Zn3O2Te (Imm2)

Zn3O2Te was built from Zn3O2S (Imm2; itself made from ZnO by substitution) by replacing S by Te.

Method
The geometry is from PBE (GPAW, 800 eV cutoff) under symmetry constraints. Values from the machine-learned potential MACE-MPA-0 follow a separate relaxation.

Computing times, on virtual CPUs of a shared server
Method | k-points | One run
PBE (GPAW) | 10×10×10 | 7.7 min on 8 CPUs
MACE-MPA-0 | n/a | under 1 s on 1 CPU
One run is the wall time to compute the 6-atom cell from scratch, at fixed geometry with those k-points, plus any analysis of its bands, orbitals and charges, which differs between methods.

The density of states is a broadened average over interpolated bands, and can be 20% or more from the value at the Fermi level itself.

Properties
Method | Formation energy (eV/atom) | Volume per atom (Å³) | Bulk modulus (GPa) | Density of states at E_F (states/eV per atom)
PBE | −0.905 | 16.57 | n/a | 0.10
MACE-MPA-0 | −1.020 | 16.38 | 80 | n/a

It has no band gap in PBE, and the states at the Fermi level are mainly Te p.

Stability
At 0 K, MACE-MPA-0 finds no imaginary vibration in a supercell of 24 atoms.

Structure
{"space_group": "Imm2 (No. 44)", "abc_angstrom": [3.631, 10.924, 5.012], "angles": [90, 90, 90], "sites": [["O", "4d", 0, 0.1765, 0.7529], ["Te", "2b", 0.5, 0, 0.258], ["Zn", "2a", 0, 0, 0.8779], ["Zn", "4d", 0, 0.2994, 0.0542]]}